Orthorhombic TiMo6 from first principles

The starting structure is that of Mo (Im-3m), with 1/7 of the Mo replaced by Ti in one ordered arrangement.

Method
PBEsol: plane-wave DFT (VASP), gave the structure
SevenNet-l3i5: machine-learned potential, relaxed for itself

Computing times, on virtual CPUs of a shared server
Method | k-points | One run
PBEsol (VASP) | 14×14×14 | 2.9 min on 8 CPUs
r2SCAN (VASP) | 14×14×14 | 4.3 min on 16 CPUs
SevenNet-l3i5 | n/a | under 1 s on 1 CPU
One run is the wall time to compute the 7-atom cell from scratch, at fixed geometry with those k-points, plus any analysis of its bands, orbitals and charges, which differs between methods.

The density of states is a broadened average over interpolated bands, and can be 20% or more from the value at the Fermi level itself.

Structure
Orthorhombic, Fmmm (No. 69), with a = 3.126 Å, b = 4.461 Å, c = 30.832 Å
Ti 4a (0, 0, 0)
Mo 8i (0, 0, 0.4283), 8i (0, 0, 0.1426), 8i (0, 0, 0.2859)

Stability
At 0 K, SevenNet-l3i5 finds no imaginary vibration in a supercell of 28 atoms.

Properties
Property | PBEsol | SevenNet-l3i5
Formation energy (eV/atom) | −0.043 | −0.044
Volume per atom (Å³) | 15.36 | 15.95
Bulk modulus (GPa) | n/a | 239
Density of states at E_F (states/eV per atom) | 0.72 | n/a

It has no band gap in PBEsol, and the states at the Fermi level are mainly Mo d and Ti d.